Relaxed structures: La8Cu2Ag

Biaxial strain was applied to La8Cu2Ag in the (010) plane. Positive strain is tensile. Indices refer to the conventional cell of the ordered crystal (C2/m). The atoms and the rest of the lattice relaxed, so that the only stress is the imposed one.

La8Cu2Ag (C2/m), relaxed in PBEsol (GPAW):
{"group": "C2/m", "cell": {"a": 18.505, "b": 5.174, "c": 6.993, "beta": 109.26}, "sites": [["Ag", "2a", 0, 0, 0], ["Cu", "4i", 0.1722, 0.5, 0.7269], ["La", "4i", 0.0238, 0.5, 0.7742], ["La", "4i", 0.0908, 0, 0.479], ["La", "4i", 0.1751, 0, 0.0035], ["La", "4i", 0.1962, 0.5, 0.3343]]}

La8Cu2Ag (C2/m), -0.8% biaxial strain in the (010) plane, relaxed in r2SCAN (VASP):
{"group": "C2/m", "cell": {"a": 18.721, "b": 5.322, "c": 7.073, "beta": 108.11}, "sites": [["Ag", "2a", 0, 0, 0], ["Cu", "4i", 0.1753, 0.5, 0.7374], ["La", "4i", 0.0284, 0.5, 0.7791], ["La", "4i", 0.0893, 0, 0.4731], ["La", "4i", 0.1754, 0, 0.003], ["La", "4i", 0.1953, 0.5, 0.3463]]}

La8Cu2Ag (C2/m), -0.8% biaxial strain in the (010) plane, relaxed in PBEsol (GPAW):
{"group": "C2/m", "cell": {"a": 18.357, "b": 5.214, "c": 6.937, "beta": 109.26}, "sites": [["Ag", "2a", 0, 0, 0], ["Cu", "4i", 0.1715, 0.5, 0.7264], ["La", "4i", 0.0231, 0.5, 0.774], ["La", "4i", 0.0909, 0, 0.4795], ["La", "4i", 0.175, 0, 0.0038], ["La", "4i", 0.1963, 0.5, 0.332]]}

La8Cu2Ag (C2/m), -2.4% biaxial strain in the (010) plane, relaxed in r2SCAN (VASP):
{"group": "C2/m", "cell": {"a": 18.419, "b": 5.402, "c": 6.959, "beta": 108.11}, "sites": [["Ag", "2a", 0, 0, 0], ["Cu", "4i", 0.1742, 0.5, 0.7377], ["La", "4i", 0.0267, 0.5, 0.7786], ["La", "4i", 0.0896, 0, 0.4743], ["La", "4i", 0.1748, 0, 0.0028], ["La", "4i", 0.1954, 0.5, 0.3418]]}

La8Cu2Ag (C2/m), -2.4% biaxial strain in the (010) plane, relaxed in PBEsol (GPAW):
{"group": "C2/m", "cell": {"a": 18.061, "b": 5.298, "c": 6.825, "beta": 109.26}, "sites": [["Ag", "2a", 0, 0, 0], ["Cu", "4i", 0.17, 0.5, 0.7239], ["La", "4i", 0.0216, 0.5, 0.7738], ["La", "4i", 0.0913, 0, 0.4804], ["La", "4i", 0.1746, 0, 0.0043], ["La", "4i", 0.1965, 0.5, 0.3261]]}

La8Cu2Ag (C2/m), -2.4% biaxial strain in the (010) plane, other dimensions held, relaxed in r2SCAN (VASP):
{"group": "C2/m", "cell": {"a": 18.419, "b": 5.283, "c": 6.959, "beta": 108.11}, "sites": [["Ag", "2a", 0, 0, 0], ["Cu", "4i", 0.1741, 0.5, 0.7351], ["La", "4i", 0.0259, 0.5, 0.7767], ["La", "4i", 0.0895, 0, 0.4753], ["La", "4i", 0.1751, 0, 0.0039], ["La", "4i", 0.1954, 0.5, 0.3399]]}

La8Cu2Ag (C2/m), -2.4% biaxial strain in the (010) plane, other dimensions held, relaxed in PBEsol (GPAW):
{"group": "C2/m", "cell": {"a": 18.061, "b": 5.174, "c": 6.825, "beta": 109.26}, "sites": [["Ag", "2a", 0, 0, 0], ["Cu", "4i", 0.1702, 0.5, 0.7225], ["La", "4i", 0.0206, 0.5, 0.7712], ["La", "4i", 0.0909, 0, 0.4813], ["La", "4i", 0.1747, 0, 0.0046], ["La", "4i", 0.1964, 0.5, 0.3234]]}
